Relaxed structures: LiLu4AlS8

In LiLu4AlS8, every Al atom was replaced by Sc, Ga or In. Each began in the structure of LiLu4AlS8, and the atoms and the lattice relaxed within its symmetry.

LiLu4ScS8 (F-43m), held on the lattice of LiLu4AlS8, relaxed in PBEsol (GPAW):
{"group": "F-43m", "cell": {"a": 10.729}, "sites": [["Li", "4d", 0.25, 0.25, 0.75], ["Lu", "16e", 0.1205, 0.1205, 0.3795], ["S", "16e", 0.1209, 0.1209, 0.6209], ["S", "16e", 0.1305, 0.1305, 0.1305], ["Sc", "4a", 0, 0, 0]]}
